Relaxed structures: HgTl2Cl2

In HgTl2Cl2, every Hg atom was replaced by Zn or Cd. Each began in the structure of HgTl2Cl2, and the atoms and the lattice relaxed within its symmetry.

HgTl2Cl2 (I4/mmm), relaxed in OFR2 (VASP):
{"group": "I4/mmm", "cell": {"a": 5.125, "c": 13.021}, "sites": [["Cl", "4d", 0, 0.5, 0.25], ["Hg", "2a", 0, 0, 0], ["Tl", "4e", 0, 0, 0.3631]]}

ZnTl2Cl2 (I4/mmm), unstable to distortion according to a learned potential, relaxed in PBEsol (VASP):
{"group": "I4/mmm", "cell": {"a": 5.112, "c": 13.046}, "sites": [["Cl", "4d", 0, 0.5, 0.25], ["Tl", "4e", 0, 0, 0.3633], ["Zn", "2a", 0, 0, 0]]}

ZnTl2Cl2 (I4/mmm), unstable to distortion according to a learned potential, relaxed in OFR2 (VASP):
{"group": "I4/mmm", "cell": {"a": 5.113, "c": 13.068}, "sites": [["Cl", "4d", 0, 0.5, 0.25], ["Tl", "4e", 0, 0, 0.3633], ["Zn", "2a", 0, 0, 0]]}

CdTl2Cl2 (I4/mmm), unstable to distortion according to a learned potential, relaxed in PBEsol (VASP):
{"group": "I4/mmm", "cell": {"a": 5.088, "c": 13.118}, "sites": [["Cd", "2a", 0, 0, 0], ["Cl", "4d", 0, 0.5, 0.25], ["Tl", "4e", 0, 0, 0.3644]]}

CdTl2Cl2 (I4/mmm), unstable to distortion according to a learned potential, relaxed in OFR2 (VASP):
{"group": "I4/mmm", "cell": {"a": 5.089, "c": 13.134}, "sites": [["Cd", "2a", 0, 0, 0], ["Cl", "4d", 0, 0.5, 0.25], ["Tl", "4e", 0, 0, 0.3644]]}

ZnTl2Cl2 (I4/mmm), held on the lattice of HgTl2Cl2, relaxed in r2SCAN (our DFT code):
{"group": "I4/mmm", "cell": {"a": 5.235, "c": 13.242}, "sites": [["Cl", "4d", 0, 0.5, 0.25], ["Tl", "4e", 0, 0, 0.3605], ["Zn", "2a", 0, 0, 0]]}

ZnTl2Cl2 (I4/mmm), held on the lattice of HgTl2Cl2, relaxed in PBEsol (VASP):
{"group": "I4/mmm", "cell": {"a": 5.141, "c": 13.03}, "sites": [["Cl", "4d", 0, 0.5, 0.25], ["Tl", "4e", 0, 0, 0.3625], ["Zn", "2a", 0, 0, 0]]}

ZnTl2Cl2 (I4/mmm), held on the lattice of HgTl2Cl2, relaxed in OFR2 (VASP):
{"group": "I4/mmm", "cell": {"a": 5.125, "c": 13.024}, "sites": [["Cl", "4d", 0, 0.5, 0.25], ["Tl", "4e", 0, 0, 0.3632], ["Zn", "2a", 0, 0, 0]]}
